Relaxed structures: Fe6Pt3PdNi2

The amount of Cr in Fe6Pt3PdNi2 was varied, by putting it in place of one Fe atom (site 1 of 3) in cells of 48, 24 and 12 atoms. In each cell the atoms and the lattice relaxed.

Fe6Pt3PdNi2 (P4/mmm), spin-polarized, relaxed in LDA (VASP):
{"group": "P4/mmm", "cell": {"a": 2.603, "c": 21.541}, "sites": [["Fe", "2g", 0, 0, 0.0866], ["Fe", "2g", 0, 0, 0.2614], ["Fe", "2g", 0, 0, 0.4125], ["Ni", "2h", 0.5, 0.5, 0.337], ["Pd", "1c", 0.5, 0.5, 0], ["Pt", "1d", 0.5, 0.5, 0.5], ["Pt", "2h", 0.5, 0.5, 0.1738]]}

Cr substituting for Fe (site 1 of 3) in Fe6Pt3PdNi2 (P4/mmm), 4.17% Cr, spin-polarized, relaxed in PBEsol (our DFT code) (doubtful):
{"group": "I4mm", "cell": {"a": 5.271, "c": 43.455}, "sites": [["Cr", "2a", 0, 0, 0.3707], ["Fe", "2a", 0, 0, 0.0434], ["Fe", "2a", 0, 0, 0.1305], ["Fe", "2a", 0, 0, 0.2064], ["Fe", "2a", 0, 0, 0.2932], ["Fe", "2a", 0, 0, 0.4569], ["Fe", "2a", 0, 0, 0.5434], ["Fe", "2a", 0, 0, 0.6304], ["Fe", "2a", 0, 0, 0.7064], ["Fe", "2a", 0, 0, 0.7935], ["Fe", "2a", 0, 0, 0.869], ["Fe", "2a", 0, 0, 0.9568], ["Fe", "4b", 0, 0.5, 0.0434], ["Fe", "4b", 0, 0.5, 0.1305], ["Fe", "4b", 0, 0.5, 0.2063], ["Fe", "4b", 0, 0.5, 0.2934], ["Fe", "4b", 0, 0.5, 0.3695], ["Fe", "4b", 0, 0.5, 0.4568], ["Ni", "8c", 0.2483, 0.2483, 0.3317], ["Ni", "8c", 0.25, 0.25, 0.6684], ["Pd", "8c", 0.25, 0.25, 0.5], ["Pt", "8c", 0.2499, 0.2499, 0.7499], ["Pt", "8c", 0.25, 0.25, 0.0869], ["Pt", "8c", 0.25, 0.25, 0.413]]}

Cr substituting for Fe (site 1 of 3) in Fe6Pt3PdNi2 (P4/mmm), 4.17% Cr, spin-polarized, relaxed in r2SCAN (our DFT code):
{"group": "I4mm", "cell": {"a": 5.382, "c": 43.38}, "sites": [["Cr", "2a", 0, 0, 0.3694], ["Fe", "2a", 0, 0, 0.0436], ["Fe", "2a", 0, 0, 0.1304], ["Fe", "2a", 0, 0, 0.2064], ["Fe", "2a", 0, 0, 0.2937], ["Fe", "2a", 0, 0, 0.4565], ["Fe", "2a", 0, 0, 0.5436], ["Fe", "2a", 0, 0, 0.6304], ["Fe", "2a", 0, 0, 0.7065], ["Fe", "2a", 0, 0, 0.7931], ["Fe", "2a", 0, 0, 0.8696], ["Fe", "2a", 0, 0, 0.9566], ["Fe", "4b", 0, 0.5, 0.0435], ["Fe", "4b", 0, 0.5, 0.1305], ["Fe", "4b", 0, 0.5, 0.2065], ["Fe", "4b", 0, 0.5, 0.2934], ["Fe", "4b", 0, 0.5, 0.3692], ["Fe", "4b", 0, 0.5, 0.4567], ["Ni", "8c", 0.2477, 0.2477, 0.8314], ["Ni", "8c", 0.2499, 0.2499, 0.6685], ["Pd", "8c", 0.25, 0.25, 0.5001], ["Pt", "8c", 0.2492, 0.2492, 0.9131], ["Pt", "8c", 0.2498, 0.2498, 0.2499], ["Pt", "8c", 0.25, 0.25, 0.5871]]}

Cr substituting for Fe (site 1 of 3) in Fe6Pt3PdNi2 (P4/mmm), 8.33% Cr, spin-polarized, relaxed in PBEsol (our DFT code) (doubtful):
24
Lattice="-2.6342 2.6342 0 -2.6342 -2.6342 0 2.6342 0 21.738" pbc="T T T"
Pd -1.317 -1.317 0.003
Pd -1.317 1.317 0.003
Fe -2.634 0 1.888
Fe 0 0 1.889
Pt -1.317 -1.317 3.777
Pt -1.317 1.317 3.777
Fe -2.634 0 5.668
Fe 0 0 5.671
Ni -1.317 -1.317 7.321
Ni -1.317 1.317 7.321
Fe -2.634 0 8.969
Fe 0 0 8.972
Pt -1.317 -1.317 10.866
Pt -1.317 1.317 10.866
Fe 0 0 12.746
Fe -2.634 0 12.751
Ni -1.317 -1.317 14.416
Ni -1.317 1.317 14.416
Fe -2.634 0 16.058
Cr 0 0 16.1
Pt -1.317 -1.317 17.951
Pt -1.317 1.317 17.951
Fe -2.634 0 19.863
Fe 0 0 19.878

Cr substituting for Fe (site 1 of 3) in Fe6Pt3PdNi2 (P4/mmm), 8.33% Cr, spin-polarized, relaxed in r2SCAN (our DFT code) (doubtful):
24
Lattice="-2.6964 2.6964 0 -2.6964 -2.6964 0 2.6964 0 21.6643" pbc="T T T"
Pd -1.348 -1.348 0.01
Pd -1.348 1.348 0.01
Fe -2.696 0 1.896
Fe 0 0 1.89
Pt -1.348 -1.348 3.777
Pt -1.348 1.348 3.777
Fe -2.696 0 5.656
Fe 0 0 5.655
Ni -1.348 -1.348 7.301
Ni -1.348 1.348 7.301
Fe -2.696 0 8.945
Fe 0 0 8.94
Pt -1.348 -1.348 10.823
Pt -1.348 1.348 10.823
Fe -2.696 0 12.698
Fe 0 0 12.71
Ni -1.348 -1.348 14.355
Ni -1.348 1.348 14.355
Fe -2.696 0 15.968
Cr 0 0 16.024
Pt -1.348 -1.348 17.904
Pt -1.348 1.348 17.904
Fe -2.696 0 19.799
Fe 0 0 19.786

Cr substituting for Fe (site 1 of 3) in Fe6Pt3PdNi2 (P4/mmm), 16.7% Cr, spin-polarized, relaxed in PBEsol (our DFT code):
12
Lattice="2.6262 0 0 0 2.6262 0 0 0 21.7904" pbc="T T T"
Pd 1.313 1.313 -0.001
Fe 0 0 1.89
Pt 1.313 1.313 3.784
Fe 0 0 5.685
Ni 1.313 1.313 7.341
Fe 0 0 8.996
Pt 1.313 1.313 10.897
Fe 0 0 12.786
Ni 1.313 1.313 14.471
Cr 0 0 16.115
Pt 1.313 1.313 17.974
Fe 0 0 19.91

Cr substituting for Fe (site 1 of 3) in Fe6Pt3PdNi2 (P4/mmm), 16.7% Cr, spin-polarized, relaxed in LDA (VASP):
12
Lattice="2.599 0 0 0 2.599 0 0 0 21.5612" pbc="T T T"
Fe 0 0 1.867
Pt 1.299 1.299 3.747
Fe 0 0 5.637
Ni 1.299 1.299 7.27
Fe 0 0 8.898
Pt 1.299 1.299 10.791
Fe 0 0 12.665
Ni 1.299 1.299 14.314
Cr 0 0 15.922
Pt 1.299 1.299 17.782
Fe 0 0 19.7
Pd 1.299 1.299 21.555

Cr substituting for Fe (site 1 of 3) in Fe6Pt3PdNi2 (P4/mmm), 16.7% Cr, spin-polarized, relaxed in r2SCAN (our DFT code) (doubtful):
12
Lattice="2.7014 0 0 0 2.7014 0 0 0 21.6272" pbc="T T T"
Pd 1.351 1.351 0.014
Fe 0 0 1.894
Pt 1.351 1.351 3.776
Fe 0 0 5.647
Ni 1.351 1.351 7.287
Fe 0 0 8.929
Pt 1.351 1.351 10.809
Fe 0 0 12.682
Ni 1.351 1.351 14.297
Cr 0 0 15.982
Pt 1.351 1.351 17.865
Fe 0 0 19.766
